Computed properties of In4GaYN6 (Cm)

In4GaYN6 was modelled from In4GaAlN6 (Cm; itself made from In2AlN3 by substitution) by replacing Al by Y.

How was it computed?
The geometry is from r2SCAN (VASP, 520 eV cutoff) under symmetry constraints. Single-point runs followed with G0W0@PBE (VASP) and mBJ+SOC (VASP). Values from PBEsol (Quantum ESPRESSO) follow a separate relaxation.

Computing times, on virtual CPUs of a shared Intel Xeon server
Method | k-points | One run
r2SCAN (VASP) | 5×5×5 | not given
PBEsol (Quantum ESPRESSO) | 5×5×5 | 2.5 min on 8 CPUs
mBJ+SOC (VASP) | 5×5×5 | not given
HSE06 (VASP) | 3×3×3 | not given
G0W0@PBE (VASP) | 2×2×2 | not given
One run is the wall time to compute the 12-atom cell from scratch, at fixed geometry with those k-points, plus any analysis of its bands, orbitals and charges, which differs between methods.

The G0W0@PBE gap is rough, as its k-mesh is coarse.

Where are the atoms?
Monoclinic, Cm (No. 8), with a = 6.124 Å, b = 10.593 Å, c = 5.643 Å, β = 90.0°
N 4b (0.339, 0.3282, 0.872), 4b (0.179, 0.1546, 0.374), 2a (0.320, 0, 0.836), 2a (0.643, 0, 0.391)
Y 2a (0.658, 0, 0.984)
Ga 2a (0.329, 0, 0.492)
In 4b (0.337, 0.3313, 0.489), 4b (0.170, 0.1629, 0.987)

Y has 4 N at 2.22 to 2.30 Å; In has 4 N at 2.13 to 2.21 Å; Ga has 4 N at 1.94 to 2.00 Å.

What does the calculation predict?
Property | r2SCAN | G0W0@PBE | PBEsol | mBJ+SOC
Band gap (eV) | 0.97 | 1.10 | 0.64 | 1.73
Formation energy (eV/atom) | −0.466 | n/a | −0.371 | n/a
Volume per atom (Å³) | 15.25 | n/a | 15.03 | n/a
Harmonic-mean electron mass (m_e) | 0.132 | n/a | 0.109 | n/a

In r2SCAN the gap is nearly direct; the valence edge is mainly N p; the conduction edge is mainly N s and In s. The tight-binding model GFN1-xTB disagrees on the volume per atom, giving 13.48 Å³.

What is known of its stability?
At 0 K, the machine-learned potential PET-MAD-S 1.6 finds no imaginary vibration at the zone centre.